Relaxed structures: MnFeCo

Films of MnFeCo with (11-20) faces were cut to different thicknesses. Each has the bulk's composition, and bare surfaces. The in-plane lattice was held at the bulk's, and all atoms relaxed.

The (11-20) surface of MnFeCo (P3m1), 6.1 Å film, spin-polarized, relaxed in PBEsol (Quantum ESPRESSO) (doubtful):
15
Lattice="5.9546 0 0 0 4.1932 0 0 0 17.8401" pbc="T T F"
Fe 1.905 0.689 6.446
Mn 4.034 3.496 6.386
Co 0.037 2.088 6.569
Mn 3.953 1.397 7.624
Co 0.003 0.024 7.692
Fe 1.976 2.788 7.677
Fe 1.992 0.686 8.92
Co 0.001 2.129 8.92
Mn 3.964 3.478 8.92
Co 0.003 0.024 10.148
Mn 3.953 1.397 10.217
Fe 1.976 2.788 10.163
Co 0.037 2.088 11.271
Fe 1.905 0.689 11.394
Mn 4.034 3.496 11.455
